Monoclinic Cr2OF5 from first principles

The starting structure is that of V2OF5 (C2), with V replaced by Cr.

VASP relaxed the atoms and the lattice in PBE+U, with PBE PAW potentials (O, F, Cr_pv), a 520 eV cutoff, Gaussian smearing of 0.05 eV, U = 3.7 eV on Cr d and 5×5×3 k-points along the computed cell's own vectors. r2SCAN was run once at that geometry, with no U, from the same starting spins. Its potential for Cr has the 3p shell in the core. The spins are collinear and spin–orbit coupling is left out, so no moment has an orbital part. An atom's moment is the part within a sphere round it, so the atoms' moments needn't add up to the cell's. In a test, such moments on V to Ni lay typically 0.2 to 0.4 μB from measured ordered moments. In a test, a search of spin orders like the one below ended with antiparallel spins for three in four known antiferromagnets, and with parallel ones for seven in eight ferromagnets.

Computing times, on virtual CPUs of a shared server
Method | k-points | Work | Runs | Total CPU time
PBE+U (VASP) | 5×5×3 | 1 cell of 16 atoms, relaxed | 6 | 1.9 h
r2SCAN (VASP) | 5×5×3 | 1 cell of 16 atoms, fixed geometry | 1 | 53 min
A total includes any relaxation, mostly from another method's geometry, and further runs for band edges, spin states, other properties or references, whose cells and meshes can differ.

The PBE+U formation energy is against the pure elements, each relaxed by the same method but with no U on Cr. It includes the fitted corrections of Wang et al. (2021) that the Materials Project uses: −0.687 eV for each O, −0.462 eV for each F and −1.999 eV for each Cr. In a test on known compounds, such values lay typically 0.05 eV per atom from measured enthalpies, and over 0.18 in one case of ten. It doesn't show whether the crystal is stable against other compounds.

The crystal is monoclinic, C2 (No. 5), with a = 8.785 Å, b = 5.027 Å, c = 9.408 Å, β = 108.9°. These and the sites are of the conventional cell, and the computed one has 16 atoms.

Element | Site | Position | Spin moment in PBE+U (μB) | Spin moment in r2SCAN (μB)
O | 4c | 0.0631, 0.3139, 0.2492 | −0.50 | −0.44
F | 4c | 0.3101, 0.4282, 0.5023 | −0.01 | 0.01
F | 2a | 0, 0.0144, 0 | 0.00 | 0.01
F | 4c | 0.2497, 0.2491, 0.7484 | 0.00 | 0.02
F | 4c | 0.4380, 0.3164, 0.2485 | 0.00 | 0.02
F | 4c | 0.1920, 0.4462, 0.0006 | −0.01 | 0.01
F | 2b | 0, 0.4987, 1/2 | 0.00 | 0.02
Cr | 4c | 0.1172, 0.1433, 0.8694 | 2.74 | 2.66
Cr | 4c | 0.1215, 0.6088, 0.3697 | 2.76 | 2.67

Property | Method and value
Net spin moment of the 16-atom cell | PBE+U gives 10.00 μB, r2SCAN gives 10.00 μB
Formation energy | PBE+U gives −2.730 eV/atom
Volume | PBE+U gives 12.28 Å³ per atom

In PBE+U the state given has antiparallel spins that don't cancel, and a gap at the computed k-points. Its spins started with sizes of 4 μB on Cr. The crystal was first relaxed from a start with parallel spins, and two other patterns of signs were then tried at that geometry. The first state is the one given. The nearest other had antiparallel spins that cancel, and lay 5 meV per atom of Cr above it. So small a difference leaves the true order open. The relaxation kept the symmetry of the atoms and their starting spins. Any distortions of under 0.02 Å were then averaged out.